Hg2ZnSe3 (C2)

The starting structure is that of HgSe (P3_221), with 1/3 of the Hg replaced by Zn in one ordered arrangement.

Method
PBE+D3(BJ): plane-wave DFT (VASP), gave the structure
G0W0@PBE: many-body GW (ABINIT), at the PBE+D3(BJ) geometry
SevenNet-0+D3(BJ): machine-learned potential, relaxed for itself
r2SCAN+D3(BJ): meta-GGA DFT (GPAW), at the PBE+D3(BJ) geometry

Computing times, on virtual CPUs of a shared server
Method | k-points | One run
PBE+D3(BJ) (VASP) | 7×7×3 | not given
r2SCAN+D3(BJ) (GPAW) | 7×7×3 | 5.9 min on 4 CPUs
HSE06@PBE (GPAW) | 4×4×2 | 2.3 min on 2 CPUs
G0W0@PBE (ABINIT) | 3×3×1 | not given
SevenNet-0+D3(BJ) | n/a | under 1 s on 1 CPU
One run is the wall time to compute the 6-atom cell from scratch, at fixed geometry with those k-points, plus any analysis of its bands, orbitals and charges, which differs between methods.

The G0W0@PBE k-mesh misses a band edge, which was reached by a step of 0.15 eV along the PBE+D3(BJ) bands. Spin-orbit coupling is left out of the properties listed below, though the crystal holds Hg.

Structure
Monoclinic, C2 (No. 5), with a = 6.887 Å, b = 4.395 Å, c = 9.653 Å, β = 93.5°
Zn 2b (0, 0.588, 1/2)
Se 2a (0, 0.544, 0), 4c (0.240, 0.267, 0.646)
Hg 4c (0.156, 0.167, 0.174)

Zn has 4 Se at 2.47 to 2.53 Å.

Properties
Band gap (eV): PBE+D3(BJ) gives 0.71, G0W0@PBE gives 1.25, r2SCAN+D3(BJ) gives 0.98
Formation energy (eV/atom): PBE+D3(BJ) gives −0.283, SevenNet-0+D3(BJ) gives −0.294
Volume per atom (Å³): PBE+D3(BJ) gives 24.30, SevenNet-0+D3(BJ) gives 24.62
Bulk modulus (GPa): SevenNet-0+D3(BJ) gives 32
Harmonic-mean hole mass (m_e): PBE+D3(BJ) gives 0.65

In PBE+D3(BJ) the gap is indirect; the valence edge is mainly Se p.

Stability
At 0 K, SevenNet-0+D3(BJ) finds no imaginary vibration in a supercell of 24 atoms.